Ca2Li3 (P-3m1)

Ca2Li3 was built from Ca2Cu3 (P-3m1) by replacing Cu by Li.

Method
r2SCAN: meta-GGA DFT (our DFT code), gave the structure
HSE06: hybrid DFT (our DFT code), relaxed for itself

Computing times, on virtual CPUs of a shared AMD EPYC server
Method | k-points | One run
r2SCAN (our DFT code) | 9×9×4 | 32 s on 1 CPU
r2SCAN+SOC (our DFT code) | 9×9×4 | 56 s on 1 CPU
MS1 (VASP) | 9×9×4 | not given
HSE06 (our DFT code) | 7×7×3 | 32 s on 2 CPUs
HISS (our DFT code) | 7×7×3 | 34 s on 2 CPUs
One run is the wall time to compute the 5-atom cell from scratch, at fixed geometry with those k-points, plus any analysis of its bands, orbitals and charges, which differs between methods.

A machine-learned potential finds that this structure, once disturbed, distorts and gains at least 65 meV per atom. The plasma energy is the unscreened one, from the bands' slopes on the Fermi surface, which was sampled on a fine grid of its own, and not on the k-mesh. It is not the plasmon's energy, which is shifted by transitions between bands. Among metals that have been measured, Drude fits to optical data mostly come within 10% of such values for simple and noble metals. They are up to about 40% lower for transition metals and their compounds, and lower still for strongly correlated ones. The mean over directions is a root mean square. The product ρλ of resistivity and mean free path follows from the Fermi surface alone, which was sampled on a fine grid of its own, and not on the k-mesh. It assumes one mean free path λ for all electrons, and gives neither ρ nor λ by itself. The smaller it is, the less resistivity a thin film's or wire's surfaces add. As a guide to real films it is rough: among metals that have been measured, fits to resistivity against thickness match it for some, and are larger for most, at times tenfold. The mean over directions is a harmonic one. HSE06 tends to make a metal's bands too wide and its moments too large, so a GGA is often nearer to measurement.

Structure
The crystal is trigonal (P-3m1). Its primitive cell in POSCAR format:
Ca2Li3
1.0
4.6125 0 0
-2.3062 3.9945 0
0 0 8.4926
Ca Li
2 3
Direct
0.3333 0.6667 0.327
0.6667 0.3333 0.673
0 0 0
0.3333 0.6667 0.9092
0.6667 0.3333 0.0908

Stability
At 0 K, local-orbital WC in the program SIESTA finds almost no stiffness against one strain. In r2SCAN it is unstable against its elements.

Properties
Formation energy (eV/atom): r2SCAN gives 0.104, HSE06 gives 0.084
Volume per atom (Å³): r2SCAN gives 31.29, HSE06 gives 31.34
Drude plasma energy (mean over directions), in eV: r2SCAN gives 5.17
Resistivity times mean free path, ρλ (mean over directions), in 10⁻¹⁶ Ω m²: r2SCAN gives 12.4

It has no band gap in r2SCAN. It has none in HSE06 or HISS either.